Relaxed structures: Ir2BiO6

One point defect at a time was put into Ir2BiO6: Bi-on-Ir antisite; Bi interstitial. The perfect cell has 27 atoms. Its lattice was held, and the atoms relaxed.

A neutral Bi-on-Ir antisite in Ir2BiO6 (P-31m), 27-atom cell, spin-polarized, not the ground state, relaxed in r2SCAN:
{"group": "R32", "cell": {"a": 9.136, "c": 14.363}, "sites": [["Bi", "3b", 0, 0, 0.5], ["Bi", "9d", 0, 0.6734, 0], ["Ir", "6c", 0, 0, 0.1658], ["Ir", "9e", 0, 0.3413, 0.5], ["O", "18f", 0.0826, 0.2274, 0.5818], ["O", "18f", 0.0849, 0.2077, 0.237], ["O", "18f", 0.0974, 0.2117, 0.9088]]}

A neutral Bi-on-Ir antisite in Ir2BiO6 (P-31m), 27-atom cell, spin-polarized, not the ground state, relaxed in PBEsol (doubtful):
{"group": "R32", "cell": {"a": 9.139, "c": 14.216}, "sites": [["Bi", "3a", 0, 0, 0], ["Bi", "9e", 0, 0.672, 0.5], ["Ir", "6c", 0, 0, 0.3348], ["Ir", "9d", 0, 0.3411, 0], ["O", "18f", 0.08, 0.2288, 0.0835], ["O", "18f", 0.084, 0.2068, 0.7372], ["O", "18f", 0.0953, 0.2109, 0.4093]]}

A neutral Bi interstitial in Ir2BiO6 (P-31m), 27-atom cell, spin-polarized, not the ground state, relaxed in r2SCAN:
28
Lattice="5.2745 0 4.7878 -2.6373 4.5679 4.7878 -2.6373 -4.5679 4.7878" pbc="T T T"
O -0.772 -1.323 1.789
O 3.358 -0.084 3.287
O -1.655 -2.605 3.766
Bi 0.119 -0.097 4.74
O 1.404 2.693 5.714
O 2.063 -0.165 5.871
O -1.178 1.558 6.027
O 1.727 -2.909 6.193
O -0.944 -1.621 6.189
Ir 2.559 1.494 6.812
Ir -0.101 2.982 7.018
Ir 0.01 -3.079 7.134
Ir -2.68 -1.527 7.134
Ir 2.616 -1.446 7.25
Ir -2.677 1.562 7.456
O 0.735 1.288 7.692
O 3.413 2.98 7.995
O -1.73 -2.982 8.079
O 0.913 -1.692 8.217
O 3.311 0.198 8.241
O -2.098 -0.117 8.351
O -1.487 2.821 8.397
Bi 2.643 -4.259 9.51
Bi -0.289 -0.202 9.546
Bi 2.234 1.727 9.528
O 1.665 -2.735 10.705
O -3.377 0.012 10.839
O 1.739 0.08 11.06

A neutral Bi interstitial in Ir2BiO6 (P-31m), 27-atom cell, spin-polarized, not the ground state, relaxed in PBEsol (doubtful):
28
Lattice="5.2766 0 4.7386 -2.6383 4.5697 4.7386 -2.6383 -4.5697 4.7386" pbc="T T T"
O -0.748 -1.287 1.792
O 3.375 -0.104 3.232
O -1.635 -2.586 3.723
Bi 0.099 -0.086 4.691
O 1.397 2.666 5.66
O 2.078 -0.168 5.782
O -1.18 1.567 5.951
O -0.956 -1.633 6.125
O 1.753 -2.914 6.151
Ir 2.552 1.478 6.742
Ir -0.099 2.97 6.945
Ir 0.01 -3.081 7.061
Ir -2.693 -1.52 7.061
Ir 2.631 -1.442 7.176
Ir -2.667 1.578 7.38
O 0.716 1.248 7.591
O 3.401 2.979 7.896
O -1.727 -2.968 7.996
O 0.93 -1.718 8.145
O 3.305 0.196 8.17
O -2.121 -0.101 8.271
O -1.478 2.811 8.339
Bi 2.648 -4.268 9.414
Bi -0.281 -0.202 9.446
Bi 2.187 1.755 9.43
O 1.64 -2.725 10.589
O -3.348 0.011 10.715
O 1.734 0.092 10.964
